Relaxed structures: Ca3PdGa3Ge2

Films of Ca3PdGa3Ge2 with (10-10) faces were cut to different thicknesses. Each has the bulk's composition, and bare surfaces. Indices refer to the conventional cell of the ordered crystal (P-62m). The in-plane lattice was held at the bulk's, and all atoms relaxed.

Ca3PdGa3Ge2 (P-62m), relaxed in r2SCAN+SOC:
{"group": "P-62m", "cell": {"a": 6.96, "c": 4.349}, "sites": [["Ca", "3f", 0, 0.578, 0], ["Ga", "3g", 0, 0.2344, 0.5], ["Ge", "2d", "1/3", "2/3", 0.5], ["Pd", "1a", 0, 0, 0]]}

The (10-10) surface of Ca3PdGa3Ge2 (P-62m), 6.0 Å film, relaxed in r2SCAN:
9
Lattice="6.96 0 0 0 4.3501 0 0 0 18.0586" pbc="T T F"
Ca 2.059 0 6.473
Ge 6.953 2.175 6.869
Ga 4.394 2.175 7.652
Pd 3.404 0 9.029
Ca 6.366 0 9.029
Ga 1.7 2.175 9.029
Ga 4.394 2.175 10.407
Ge 6.953 2.175 11.189
Ca 2.059 0 11.586

The (10-10) surface of Ca3PdGa3Ge2 (P-62m), 6.0 Å film, relaxed in PBEsol:
9
Lattice="6.9083 0 0 0 4.3107 0 0 0 18.0586" pbc="T T F"
Ca 2.054 0 6.495
Ge 6.89 2.155 6.864
Ga 4.35 2.155 7.665
Pd 3.373 0 9.029
Ca 6.336 0 9.029
Ga 1.698 2.155 9.029
Ga 4.35 2.155 10.394
Ge 6.89 2.155 11.195
Ca 2.054 0 11.564

The (10-10) surface of Ca3PdGa3Ge2 (P-62m), 6.0 Å film, relaxed in r2SCAN+SOC:
9
Lattice="6.9597 0 0 0 4.3493 0 0 0 18.0586" pbc="T T F"
Ca 2.06 0 6.474
Ge 6.953 2.175 6.87
Ga 4.393 2.175 7.653
Pd 3.404 0 9.029
Ca 6.366 0 9.029
Ga 1.698 2.175 9.029
Ga 4.393 2.175 10.405
Ge 6.953 2.175 11.189
Ca 2.06 0 11.585

The (10-10) surface of Ca3PdGa3Ge2 (P-62m), 17.9 Å film, relaxed in r2SCAN:
27
Lattice="6.96 0 0 0 4.3501 0 0 0 30.0244" pbc="T T F"
Ca 2.04 0 6.487
Ge 0.016 2.175 6.974
Ga 4.372 2.175 7.672
Ga 1.777 2.175 8.939
Ca 6.4 0 8.959
Pd 3.439 0 9.06
Ga 4.301 2.175 10.419
Ge 6.959 2.175 11.023
Ca 1.986 0 11.541
Ca 5.506 0 12.493
Ge 3.478 2.175 12.989
Ga 0.817 2.175 13.597
Pd 0.015 0 15.012
Ca 2.939 0 15.012
Ga 5.347 2.175 15.012
Ga 0.817 2.175 16.427
Ge 3.478 2.175 17.035
Ca 5.506 0 17.532
Ca 1.986 0 18.484
Ge 6.959 2.175 19.001
Ga 4.301 2.175 19.606
Pd 3.439 0 20.965
Ca 6.4 0 21.065
Ga 1.777 2.175 21.086
Ga 4.372 2.175 22.352
Ge 0.016 2.175 23.051
Ca 2.04 0 23.538

The (10-10) surface of Ca3PdGa3Ge2 (P-62m), 17.9 Å film, relaxed in PBEsol:
27
Lattice="6.9083 0 0 0 4.3107 0 0 0 30.0244" pbc="T T F"
Ca 2.053 0 6.547
Ge 0.021 2.155 7.01
Ga 4.344 2.155 7.716
Ca 6.363 0 8.997
Ga 1.776 2.155 8.988
Pd 3.417 0 9.101
Ga 4.261 2.155 10.454
Ge 6.902 2.155 11.046
Ca 1.963 0 11.572
Ca 5.453 0 12.5
Ge 3.444 2.155 13.011
Ga 0.802 2.155 13.606
Pd 0.004 0 15.012
Ca 2.913 0 15.012
Ga 5.294 2.155 15.012
Ga 0.802 2.155 16.418
Ge 3.444 2.155 17.013
Ca 5.453 0 17.524
Ca 1.963 0 18.452
Ge 6.902 2.155 18.978
Ga 4.261 2.155 19.571
Pd 3.417 0 20.924
Ca 6.363 0 21.028
Ga 1.776 2.155 21.037
Ga 4.344 2.155 22.308
Ge 0.021 2.155 23.014
Ca 2.053 0 23.477

The (10-10) surface of Ca3PdGa3Ge2 (P-62m), 17.9 Å film, relaxed in r2SCAN+SOC:
27
Lattice="6.9597 0 0 0 4.3493 0 0 0 30.0244" pbc="T T F"
Ca 2.041 0 6.488
Ge 0.017 2.175 6.974
Ga 4.372 2.175 7.675
Ga 1.777 2.175 8.94
Ca 6.4 0 8.96
Pd 3.439 0 9.06
Ga 4.3 2.175 10.42
Ge 6.958 2.175 11.024
Ca 1.985 0 11.541
Ca 5.505 0 12.493
Ge 3.477 2.175 12.989
Ga 0.816 2.175 13.597
Pd 0.015 0 15.012
Ca 2.939 0 15.012
Ga 5.347 2.175 15.012
Ga 0.816 2.175 16.427
Ge 3.477 2.175 17.035
Ca 5.505 0 17.531
Ca 1.985 0 18.483
Ge 6.958 2.175 19
Ga 4.3 2.175 19.605
Pd 3.439 0 20.964
Ca 6.4 0 21.065
Ga 1.777 2.175 21.085
Ga 4.372 2.175 22.349
Ge 0.017 2.175 23.05
Ca 2.041 0 23.537
